Relaxed structures: CoNiGeSi

Films of CoNiGeSi with (110) faces were cut to different thicknesses. Each has the bulk's composition, and bare surfaces. Indices refer to the conventional cell of the ordered crystal (Pmm2). On the tetragonal axes of the simpler crystal in which Si and Ge aren't told apart, (110) is of the type {110}. The in-plane lattice was held at the bulk's, and all atoms relaxed.

CoNiGeSi (P4mm), relaxed in LDA (GPAW):
{"group": "P4mm", "cell": {"a": 3.128, "c": 4.731}, "sites": [["Co", "1a", 0, 0, 0.6643], ["Ge", "1a", 0, 0, 0.162], ["Ni", "1b", 0.5, 0.5, 0.3429], ["Si", "1b", 0.5, 0.5, 0.8308]]}

The (110) surface of CoNiGeSi (P4mm), 4.4 Å film, relaxed in LDA (GPAW):
8
Lattice="4.4239 0 0 0 4.7306 0 0 0 15.2132" pbc="T T F"
Ge 2.191 0.769 6.429
Ni 4.403 1.596 6.5
Si 4.403 3.959 6.475
Co 2.191 3.137 6.689
Co 4.401 3.137 8.524
Ni 2.189 1.596 8.713
Si 2.189 3.959 8.738
Ge 4.401 0.769 8.784

The (110) surface of CoNiGeSi (P4mm), 6.6 Å film, relaxed in LDA (GPAW):
12
Lattice="4.4239 0 0 0 4.7306 0 0 0 17.4264" pbc="T T F"
Ge 2.199 0.76 6.393
Ni 4.411 1.599 6.502
Si 4.413 3.92 6.522
Co 2.202 3.127 6.71
Ge 4.395 0.803 8.713
Ni 2.183 1.596 8.713
Co 4.395 3.166 8.713
Si 2.183 4.006 8.713
Co 2.164 3.127 10.717
Ni 4.378 1.599 10.924
Si 4.377 3.92 10.904
Ge 2.167 0.76 11.033

The (110) surface of CoNiGeSi (P4mm), 8.9 Å film, relaxed in LDA (GPAW):
16
Lattice="4.4239 0 0 0 4.7306 0 0 0 19.6395" pbc="T T F"
Ge 2.35 0.766 6.445
Ni 0.134 1.6 6.436
Si 0.143 3.91 6.491
Co 2.353 3.116 6.756
Ge 0.152 0.8 8.618
Co 0.182 3.165 8.679
Ni 2.374 1.607 8.821
Si 2.358 3.959 8.794
Ni 4.189 1.607 10.818
Si 4.205 3.959 10.845
Ge 1.986 0.8 11.021
Co 1.957 3.165 10.961
Co 4.21 3.116 12.883
Si 1.996 3.91 13.149
Ge 4.213 0.766 13.195
Ni 2.005 1.6 13.204
